Relaxed structures: Ru3Sn7

In Ru3Sn7, one Sn atom in 28 (7-fold site) was replaced by Si, Zn or Ag. All runs used one cell of 40 atoms, in which the atoms and the lattice relaxed.

Ru3Sn7 (Im-3m), relaxed in HSEsol:
{"group": "Im-3m", "cell": {"a": 9.269}, "sites": [["Ru", "12e", 0, 0, 0.3453], ["Sn", "12d", 0, 0.25, 0.5], ["Sn", "16f", 0.1608, 0.1608, 0.1608]]}

Si substituting for Sn (7-fold site) in Ru3Sn7 (Im-3m), 1 in 28, relaxed in r2SCAN:
{"group": "R3m", "cell": {"a": 13.243, "c": 16.255}, "sites": [["Ru", "9b", 0.1033, 0.5517, 0.0507], ["Ru", "9b", 0.1103, 0.2205, 0.883], ["Ru", "9b", 0.2171, 0.4341, 0.7817], ["Ru", "9b", 0.218, 0.436, 0.2817], ["Si", "3a", 0, 0, 0.8522], ["Sn", "3a", 0, 0, 0.1606], ["Sn", "3a", 0, 0, 0.3386], ["Sn", "3a", 0, 0, 0.6732], ["Sn", "9b", 0.1046, 0.2092, 0.5537], ["Sn", "9b", 0.1065, 0.2129, 0.0528], ["Sn", "9b", 0.2145, 0.1073, 0.4456], ["Sn", "9b", 0.2147, 0.1074, 0.9449], ["Sn", "18c", 0.0827, 0.415, 0.9155], ["Sn", "18c", 0.0853, 0.4174, 0.4166]]}

Si substituting for Sn (7-fold site) in Ru3Sn7 (Im-3m), 1 in 28, relaxed in PBEsol:
{"group": "R3m", "cell": {"a": 13.166, "c": 16.157}, "sites": [["Ru", "9b", 0.1032, 0.5516, 0.0507], ["Ru", "9b", 0.1104, 0.2208, 0.8828], ["Ru", "9b", 0.217, 0.4339, 0.7817], ["Ru", "9b", 0.2179, 0.4358, 0.2818], ["Si", "3a", 0, 0, 0.8522], ["Sn", "3a", 0, 0, 0.1612], ["Sn", "3a", 0, 0, 0.3387], ["Sn", "3a", 0, 0, 0.6744], ["Sn", "9b", 0.1045, 0.209, 0.5537], ["Sn", "9b", 0.1064, 0.2127, 0.0527], ["Sn", "9b", 0.2154, 0.1077, 0.4454], ["Sn", "9b", 0.2159, 0.1079, 0.9446], ["Sn", "18c", 0.0826, 0.4149, 0.9156], ["Sn", "18c", 0.0849, 0.4171, 0.4166]]}

Si substituting for Sn (7-fold site) in Ru3Sn7 (Im-3m), 1 in 28, relaxed in r2SCAN+D3(BJ)-ATM:
{"group": "R3m", "cell": {"a": 13.196, "c": 16.197}, "sites": [["Ru", "9b", 0.1034, 0.5517, 0.0507], ["Ru", "9b", 0.1103, 0.2206, 0.883], ["Ru", "9b", 0.2171, 0.4342, 0.7817], ["Ru", "9b", 0.218, 0.4361, 0.2817], ["Si", "3a", 0, 0, 0.8521], ["Sn", "3a", 0, 0, 0.1607], ["Sn", "3a", 0, 0, 0.3385], ["Sn", "3a", 0, 0, 0.6736], ["Sn", "9b", 0.1047, 0.2093, 0.5537], ["Sn", "9b", 0.1065, 0.213, 0.0528], ["Sn", "9b", 0.2147, 0.1073, 0.4455], ["Sn", "9b", 0.2151, 0.1075, 0.9448], ["Sn", "18c", 0.0827, 0.415, 0.9156], ["Sn", "18c", 0.0852, 0.4173, 0.4166]]}

Si substituting for Sn (7-fold site) in Ru3Sn7 (Im-3m), 1 in 28, relaxed in HSEsol:
{"group": "R3m", "cell": {"a": 13.037, "c": 16.042}, "sites": [["Ru", "9b", 0.1034, 0.5517, 0.0507], ["Ru", "9b", 0.1104, 0.2207, 0.8831], ["Ru", "9b", 0.2173, 0.4346, 0.7816], ["Ru", "9b", 0.2184, 0.4368, 0.2815], ["Si", "3a", 0, 0, 0.8519], ["Sn", "3a", 0, 0, 0.1612], ["Sn", "3a", 0, 0, 0.3383], ["Sn", "3a", 0, 0, 0.6739], ["Sn", "9b", 0.1048, 0.2097, 0.5535], ["Sn", "9b", 0.1067, 0.2135, 0.0528], ["Sn", "9b", 0.2156, 0.1078, 0.4455], ["Sn", "9b", 0.2159, 0.108, 0.9449], ["Sn", "18c", 0.0827, 0.4151, 0.9157], ["Sn", "18c", 0.0851, 0.4173, 0.4166]]}

Zn substituting for Sn (7-fold site) in Ru3Sn7 (Im-3m), 1 in 28, relaxed in r2SCAN:
{"group": "R3m", "cell": {"a": 13.267, "c": 16.262}, "sites": [["Ru", "9b", 0.1015, 0.5507, 0.0511], ["Ru", "9b", 0.1029, 0.5515, 0.552], ["Ru", "9b", 0.2187, 0.4373, 0.7806], ["Ru", "9b", 0.2197, 0.4393, 0.2815], ["Sn", "3a", 0, 0, 0.1589], ["Sn", "3a", 0, 0, 0.3373], ["Sn", "3a", 0, 0, 0.6589], ["Sn", "9b", 0.1075, 0.215, 0.0531], ["Sn", "9b", 0.1086, 0.2171, 0.5532], ["Sn", "9b", 0.2081, 0.1041, 0.9443], ["Sn", "9b", 0.2121, 0.106, 0.4465], ["Sn", "18c", 0.0001, 0.2498, 0.2497], ["Sn", "18c", 0.0005, 0.2478, 0.7508], ["Zn", "3a", 0, 0, 0.8554]]}

Zn substituting for Sn (7-fold site) in Ru3Sn7 (Im-3m), 1 in 28, relaxed in PBEsol:
{"group": "R3m", "cell": {"a": 13.193, "c": 16.147}, "sites": [["Ru", "9b", 0.1038, 0.5519, 0.5528], ["Ru", "9b", 0.1053, 0.5527, 0.0516], ["Ru", "9b", 0.2174, 0.4348, 0.2821], ["Ru", "9b", 0.2181, 0.4362, 0.7817], ["Sn", "3a", 0, 0, 0.3375], ["Sn", "3a", 0, 0, 0.6629], ["Sn", "3a", 0, 0, 0.8411], ["Sn", "9b", 0.1038, 0.2075, 0.0562], ["Sn", "9b", 0.1061, 0.2122, 0.5534], ["Sn", "9b", 0.2156, 0.1078, 0.9468], ["Sn", "9b", 0.2171, 0.1085, 0.4458], ["Sn", "18c", 0, 0.2497, 0.7503], ["Sn", "18c", 0.0851, 0.418, 0.9161], ["Zn", "3a", 0, 0, 0.1489]]}

Zn substituting for Sn (7-fold site) in Ru3Sn7 (Im-3m), 1 in 28, relaxed in r2SCAN+D3(BJ)-ATM:
{"group": "R3m", "cell": {"a": 13.22, "c": 16.203}, "sites": [["Ru", "9b", 0.1015, 0.5507, 0.0512], ["Ru", "9b", 0.103, 0.5515, 0.552], ["Ru", "9b", 0.2186, 0.4373, 0.7805], ["Ru", "9b", 0.2196, 0.4392, 0.2815], ["Sn", "3a", 0, 0, 0.1591], ["Sn", "3a", 0, 0, 0.3373], ["Sn", "3a", 0, 0, 0.6604], ["Sn", "9b", 0.1076, 0.2152, 0.0531], ["Sn", "9b", 0.1084, 0.2169, 0.5534], ["Sn", "9b", 0.2081, 0.104, 0.9442], ["Sn", "9b", 0.2123, 0.1062, 0.4465], ["Sn", "18c", 0.0001, 0.2498, 0.2497], ["Sn", "18c", 0.0004, 0.2479, 0.7507], ["Zn", "3a", 0, 0, 0.854]]}

Ag substituting for Sn (7-fold site) in Ru3Sn7 (Im-3m), 1 in 28, relaxed in r2SCAN:
{"group": "R3m", "cell": {"a": 13.294, "c": 16.23}, "sites": [["Ag", "3a", 0, 0, 0.1719], ["Ru", "9b", 0.1053, 0.5527, 0.5526], ["Ru", "9b", 0.106, 0.553, 0.0514], ["Ru", "9b", 0.2161, 0.4323, 0.7793], ["Ru", "9b", 0.2172, 0.4345, 0.2812], ["Sn", "3a", 0, 0, 0.3465], ["Sn", "3a", 0, 0, 0.6623], ["Sn", "3a", 0, 0, 0.8408], ["Sn", "9b", 0.1004, 0.2009, 0.0555], ["Sn", "9b", 0.1047, 0.2094, 0.5521], ["Sn", "9b", 0.2171, 0.1085, 0.9451], ["Sn", "9b", 0.2218, 0.1109, 0.445], ["Sn", "18c", 0.0001, 0.2487, 0.7496], ["Sn", "18c", 0.0854, 0.4169, 0.9157]]}

Ag substituting for Sn (7-fold site) in Ru3Sn7 (Im-3m), 1 in 28, relaxed in PBEsol:
{"group": "R3m", "cell": {"a": 13.224, "c": 16.103}, "sites": [["Ag", "3a", 0, 0, 0.1707], ["Ru", "9b", 0.1053, 0.5526, 0.5529], ["Ru", "9b", 0.1055, 0.5527, 0.0512], ["Ru", "9b", 0.2159, 0.4318, 0.7799], ["Ru", "9b", 0.2173, 0.4346, 0.2811], ["Sn", "3a", 0, 0, 0.3445], ["Sn", "3a", 0, 0, 0.6633], ["Sn", "3a", 0, 0, 0.8419], ["Sn", "9b", 0.1, 0.2, 0.0562], ["Sn", "9b", 0.1043, 0.2087, 0.552], ["Sn", "9b", 0.2185, 0.1092, 0.945], ["Sn", "9b", 0.222, 0.444, 0.1106], ["Sn", "18c", 0.0848, 0.418, 0.4163], ["Sn", "18c", 0.0849, 0.4167, 0.9158]]}

Ag substituting for Sn (7-fold site) in Ru3Sn7 (Im-3m), 1 in 28, relaxed in r2SCAN+D3(BJ)-ATM:
{"group": "R3m", "cell": {"a": 13.243, "c": 16.18}, "sites": [["Ag", "3a", 0, 0, 0.1722], ["Ru", "9b", 0.1052, 0.5526, 0.5525], ["Ru", "9b", 0.1059, 0.553, 0.0515], ["Ru", "9b", 0.2163, 0.4326, 0.7793], ["Ru", "9b", 0.2172, 0.4345, 0.2812], ["Sn", "3a", 0, 0, 0.3461], ["Sn", "3a", 0, 0, 0.6626], ["Sn", "3a", 0, 0, 0.8407], ["Sn", "9b", 0.1006, 0.2013, 0.0553], ["Sn", "9b", 0.1047, 0.2095, 0.5522], ["Sn", "9b", 0.2174, 0.1087, 0.945], ["Sn", "9b", 0.2219, 0.1109, 0.445], ["Sn", "18c", 0.0001, 0.2488, 0.7497], ["Sn", "18c", 0.0854, 0.4171, 0.9157]]}

Ag substituting for Sn (7-fold site) in Ru3Sn7 (Im-3m), 1 in 28, relaxed in HSE06:
{"group": "R3m", "cell": {"a": 13.22, "c": 16.131}, "sites": [["Ag", "3a", 0, 0, 0.1759], ["Ru", "9b", 0.1055, 0.5527, 0.5528], ["Ru", "9b", 0.106, 0.553, 0.051], ["Ru", "9b", 0.2145, 0.4291, 0.7791], ["Ru", "9b", 0.2172, 0.4344, 0.2812], ["Sn", "3a", 0, 0, 0.3485], ["Sn", "3a", 0, 0, 0.6625], ["Sn", "3a", 0, 0, 0.8414], ["Sn", "9b", 0.0982, 0.1964, 0.0557], ["Sn", "9b", 0.1048, 0.2097, 0.5517], ["Sn", "9b", 0.2193, 0.1096, 0.9444], ["Sn", "9b", 0.2217, 0.4435, 0.1118], ["Sn", "18c", 0.0845, 0.4172, 0.4157], ["Sn", "18c", 0.0853, 0.4166, 0.9157]]}
